Crystal record: Zr2Cd3Ga3 (C2/m)

This crystal was derived from Zr2Cd3Ge3 (C2/m; itself made from ZrGa3 by substitution) by replacing Ge by Ga.

Method
We optimised the atoms and lattice with plane-wave PBEsol in GPAW, keeping the symmetry. For comparison we relaxed it with the machine-learned potential SevenNet-0.

Computing times, on virtual CPUs of a shared server
Method | k-points | One run
PBEsol (GPAW) | 10×10×5 | 4.5 min on 6 CPUs
SevenNet-0 | n/a | under 1 s on 1 CPU
One run is the wall time to compute the 8-atom cell from scratch, at fixed geometry with those k-points, plus any analysis of its bands, orbitals and charges, which differs between methods.

The density of states is a broadened average over interpolated bands, and can be 20% or more from the value at the Fermi level itself.

Structure
The crystal is monoclinic (C2/m). Its primitive cell in extended XYZ format, in Å:
8
Lattice="5.4568 -0.2579 0.0935 4.1372 3.5675 0.0935 -3.5334 -1.2189 7.3304" pbc="T T T"
Ga 3.03 1.045 3.759
Ga 2.01 0.693 0.854
Ga 4.051 1.397 6.664
Zr -2.575 -0.888 5.398
Zr 8.636 2.979 2.119
Cd 0.2 0.069 4.715
Cd 5.861 2.022 2.802
Cd 4.797 1.655 0.094

Properties
Property | PBEsol | SevenNet-0
Formation energy (eV/atom) | −0.219 | −0.261
Volume per atom (Å³) | 18.99 | 19.78
Bulk modulus (GPa) | n/a | 75
Density of states at E_F (states/eV per atom) | 0.63 | n/a

It has no band gap in PBEsol, and the states at the Fermi level are mainly Zr d.

Stability
At 0 K, SevenNet-0 finds no imaginary vibration in a supercell of 64 atoms.